Crystal record: Ba3BrCl5 (Amm2)

Ba3BrCl5 was modelled from BaBr2 (P-62m) by replacing 83.3% of the Br by Cl in an ordered pattern.

Method
r2SCAN: meta-GGA DFT (our DFT code), gave the structure
HSE06: hybrid DFT (Quantum ESPRESSO), at the r2SCAN geometry
PBEsol: plane-wave DFT (our DFT code), relaxed for itself

Computing times, on virtual CPUs of a shared AMD EPYC server
Method | k-points | One run
r2SCAN (our DFT code) | 4×4×5 | 52 s on 1 CPU
PBEsol (our DFT code) | 4×4×5 | 41 s on 1 CPU
r2SCAN+D3(BJ)-ATM (our DFT code) | 4×4×5 | 28 s on 1 CPU
TASK (VASP) | 4×4×5 | not given
HSE06 (Quantum ESPRESSO) | 2×2×3 | not given
HSE06+BSE (VASP) | 3×3×5 | not given
One run is the wall time to compute the 9-atom cell from scratch, at fixed geometry with those k-points, plus any analysis of its bands, orbitals and charges, which differs between methods. The time of a method with +BSE in its name includes its semilocal bands and screening, but not the run whose gap it borrows.

The formation energy's elemental references include the Br2 molecule.

Properties
Band gap (eV): r2SCAN gives 4.95, HSE06 gives 5.60, PBEsol gives 4.33
Formation energy (eV/atom): r2SCAN gives −2.881, PBEsol gives −2.588
Volume per atom (Å³): r2SCAN gives 30.56, PBEsol gives 29.13
Mean static permittivity: r2SCAN gives 11.5, PBEsol gives 12.3
Bulk modulus (GPa): PBEsol gives 31
Harmonic-mean electron mass (m_e): r2SCAN gives 0.628, PBEsol gives 0.612

In r2SCAN the gap is nearly direct; the valence edge is mainly Br p and Cl p; the conduction edge is mainly Ba d. Excitons were added by the Bethe-Salpeter equation (HSE06+BSE, in VASP), on PBEsol bands moved rigidly to the gap of HSE06. The equation's k-mesh and limited bands can put its refractive index 5% off, or 10% near the absorption edge. HSE06's gap is often 1 to 3 eV too narrow in a wide-gap crystal, and about 1 eV in a thin film, which puts the excitons too low by as much, and an index up to 15% too high. In HSE06+BSE, the mean refractive index at 589 nm is 1.98.

Stability
At 0 K, r2SCAN finds no imaginary vibration at the zone centre. Its r2SCAN energy of mixing from BaBr2 and BaCl2 in the P-62m structure is +18 meV/atom.

Structure
data_Ba3BrCl5
_symmetry_space_group_name_H-M 'Amm2'
_symmetry_Int_Tables_number 38
_cell_length_a 4.695
_cell_length_b 14
_cell_length_c 8.368
_cell_angle_alpha 90
_cell_angle_beta 90
_cell_angle_gamma 90
loop_
_atom_site_label
_atom_site_fract_x
_atom_site_fract_y
_atom_site_fract_z
Cl1 0 0.2097 0.1932
Cl2 0 0 0.5963
Cl3 0.5 0.3716 0.3716
Br1 0.5 0 0.2586
Ba1 0 0 0.9899
Ba2 0.5 0.3298 0.0129